Relaxed structures: PtNi3

Films of PtNi3 with (111) faces were cut to different thicknesses. Each has the bulk's composition, and bare surfaces. The in-plane lattice was held at the bulk's, and all atoms relaxed.

The (111) surface of PtNi3 (Pm-3m), 4.2 Å film, spin-polarized, relaxed in PBE:
8
Lattice="5.1709 0 0 -2.5854 4.4781 0 0 0 15.111" pbc="T T F"
Ni 0 1.457 6.545
Pt 2.585 1.493 6.49
Ni -1.323 3.749 6.545
Ni 1.323 3.749 6.545
Ni 1.262 0.729 8.566
Ni 3.909 0.729 8.566
Pt 0 2.985 8.621
Ni 2.585 3.021 8.566

The (111) surface of PtNi3 (Pm-3m), 6.3 Å film, spin-polarized, relaxed in PBE:
12
Lattice="5.1709 0 0 -2.5854 4.4781 0 0 0 17.222" pbc="T T F"
Ni 0 1.457 6.548
Pt 2.585 1.493 6.508
Ni -1.324 3.75 6.548
Ni 1.324 3.75 6.548
Ni 1.293 0.746 8.611
Ni 3.878 0.746 8.611
Pt 0 2.985 8.611
Ni 2.585 2.985 8.611
Pt 0 0 10.714
Ni 2.585 0.036 10.674
Ni 1.324 2.221 10.674
Ni 3.847 2.221 10.674

The (111) surface of PtNi3 (Pm-3m), 8.4 Å film, spin-polarized, relaxed in PBE:
16
Lattice="5.1709 0 0 -2.5854 4.4781 0 0 0 19.333" pbc="T T F"
Pt 2.585 1.493 6.494
Ni 0 1.458 6.557
Ni -1.323 3.749 6.557
Ni 1.323 3.749 6.557
Ni 1.299 0.75 8.617
Ni 3.872 0.75 8.617
Pt 0 2.985 8.631
Ni 2.585 2.978 8.617
Pt 0 0 10.702
Ni 2.585 0.007 10.716
Ni 1.299 2.236 10.716
Ni 3.872 2.236 10.716
Ni 0 1.528 12.776
Pt 2.585 1.493 12.839
Ni -1.262 3.714 12.776
Ni 1.262 3.714 12.776

The (111) surface of PtNi3 (Pm-3m), 10.6 Å film, spin-polarized, relaxed in PBE:
20
Lattice="5.1709 0 0 -2.5854 4.4781 0 0 0 21.444" pbc="T T F"
Pt 2.585 1.493 6.492
Ni 0 1.453 6.555
Ni -1.327 3.752 6.555
Ni 1.327 3.752 6.555
Ni 1.297 0.749 8.618
Ni 3.874 0.749 8.618
Pt 0 2.985 8.621
Ni 2.585 2.981 8.618
Pt 0 0 10.722
Ni 2.585 0 10.722
Ni -1.293 2.239 10.722
Ni 1.293 2.239 10.722
Ni 0 1.498 12.826
Pt 2.585 1.493 12.823
Ni -1.289 3.729 12.826
Ni 1.289 3.729 12.826
Ni 1.258 0.727 14.889
Ni 3.913 0.727 14.889
Ni 2.585 3.025 14.889
Pt 0 2.985 14.952
